Crystal record: Hg2ZnTe3 (Imm2)

The starting structure is that of HgTe (F-43m), with 1/3 of the Hg replaced by Zn in one ordered arrangement.

PBE: plane-wave DFT (VASP), gave the structure
PET-OMat-S: machine-learned potential, relaxed for itself

Computing times, on virtual CPUs of a shared server
Method | k-points | One run
PBE (VASP) | 5×5×5 | not given
rSCAN (GPAW) | 5×5×5 | 26 min on 4 CPUs
PET-OMat-S | n/a | under 1 s on 1 CPU
One run is the wall time to compute the 6-atom cell from scratch, at fixed geometry with those k-points, plus any analysis of its bands, orbitals and charges, which differs between methods.

Property | PBE | PET-OMat-S
Formation energy (eV/atom) | −0.254 | −0.257
Bulk modulus (GPa) | 37 | 35

At 0 K, PBE finds no imaginary vibration at the zone centre.

Orthorhombic, Imm2 (No. 44), with a = 4.589 Å, b = 13.761 Å, c = 6.505 Å
Zn 2a (0, 0, 0.000)
Te 2b (1/2, 0, 0.224), 4d (0, 0.1595, 0.764)
Hg 4d (0, 0.3368, 0.999)

Zn has 4 Te at 2.68 to 2.72 Å; Hg has 4 Te at 2.87 to 2.88 Å.